Tetragonal Zr4RhFe from first principles

This crystal was built from Zr4RhCo (I422) by replacing Co by Fe.

How was it computed?
Structure relaxed by r2SCAN in the program VASP. Relaxed separately: PBEsol (VASP), the machine-learned potential PET-OMat-S and N12 (VASP).

Computing times, on virtual CPUs of a shared Intel Xeon server
Method | k-points | One run
r2SCAN (VASP) | 9×9×9 | not given
r2SCAN (GPAW) | 9×9×9 | 3.6 min on 8 CPUs
PBEsol (VASP) | 9×9×9 | not given
N12 (VASP) | 9×9×9 | not given
PET-OMat-S | n/a | under 1 s on 1 CPU
PBEsol+DMFT (w2dynamics) | 10×10×10 | not given
One run is the wall time to compute the 6-atom cell from scratch, at fixed geometry with those k-points, plus any analysis of its bands, orbitals and charges, which differs between methods. DMFT's k-points and times are for primitive cells, which can have fewer atoms, and one run covers its bands and all the iterations of its loop.

The properties listed below are for a state with no moment on Fe. N12 is a nonseparable gradient functional of the Minnesota family, fitted to molecules and solids. The density of states is a broadened average over interpolated bands, and can be 20% or more from the value at the Fermi level itself.

Where are the atoms?
The crystal is tetragonal (I422). Its primitive cell in extended XYZ format, in Å:
6
Lattice="-3.1804 3.1804 2.88 3.1804 -3.1804 2.88 3.1804 3.1804 -2.88" pbc="T T T"
Fe 0 0 0
Zr 1.124 4.304 1.44
Zr 2.057 1.124 1.44
Zr -1.124 2.057 1.44
Zr 4.304 -1.124 1.44
Rh 0 0 2.88

What does the calculation predict?
Formation energy (eV/atom): r2SCAN gives −0.276, PBEsol gives −0.356, PET-OMat-S gives −0.338, N12 gives −0.363
Volume per atom (Å³): r2SCAN gives 19.42, PBEsol gives 18.75, PET-OMat-S gives 19.45, N12 gives 18.83
Bulk modulus (GPa): PET-OMat-S gives 115
Density of states at E_F (states/eV per atom): r2SCAN gives 0.87, PBEsol gives 1.11, N12 gives 1.23

It has no band gap in r2SCAN, and the states at the Fermi level are mainly Zr d and Fe d. Dynamical mean-field theory (PBEsol+DMFT in w2dynamics; U = 6.6 eV and J = 0.82 eV on Fe d; U = 4.5 eV and J = 0.67 eV on Rh d) describes the paramagnet at 600 K. Such results depend on U and J. The paramagnet is a Fermi liquid. It has a mass enhancement of 1.1 and no large unscreened d moment.

What is known of its stability?
At 0 K, PET-OMat-S finds no imaginary vibration in a supercell of 48 atoms.